Relaxed structures: BaCaTi2O6

Biaxial strain was applied to BaCaTi2O6 in the (001) plane. Positive strain is tensile. The atoms and the rest of the lattice relaxed, so that the only stress is the imposed one.

BaCaTi2O6 (P4/mmm), -0.75% biaxial strain in the (001) plane, relaxed in PBEsol (VASP):
{"group": "P4/mmm", "cell": {"a": 3.889, "c": 7.854}, "sites": [["Ba", "1b", 0, 0, 0.5], ["Ca", "1a", 0, 0, 0], ["O", "1c", 0.5, 0.5, 0], ["O", "1d", 0.5, 0.5, 0.5], ["O", "4i", 0, 0.5, 0.236], ["Ti", "2h", 0.5, 0.5, 0.2418]]}

BaCaTi2O6 (P4/mmm), +0.75% biaxial strain in the (001) plane, relaxed in PBEsol (VASP):
{"group": "P4/mmm", "cell": {"a": 3.947, "c": 7.781}, "sites": [["Ba", "1b", 0, 0, 0.5], ["Ca", "1a", 0, 0, 0], ["O", "1c", 0.5, 0.5, 0], ["O", "1d", 0.5, 0.5, 0.5], ["O", "4i", 0, 0.5, 0.2361], ["Ti", "2h", 0.5, 0.5, 0.2422]]}

BaCaTi2O6 (P4/mmm), +1.5% biaxial strain in the (001) plane, other dimensions held, relaxed in PBEsol (VASP):
{"group": "P4/mmm", "cell": {"a": 3.977, "c": 7.816}, "sites": [["Ba", "1b", 0, 0, 0.5], ["Ca", "1a", 0, 0, 0], ["O", "1c", 0.5, 0.5, 0], ["O", "1d", 0.5, 0.5, 0.5], ["O", "4i", 0, 0.5, 0.2362], ["Ti", "2h", 0.5, 0.5, 0.2421]]}
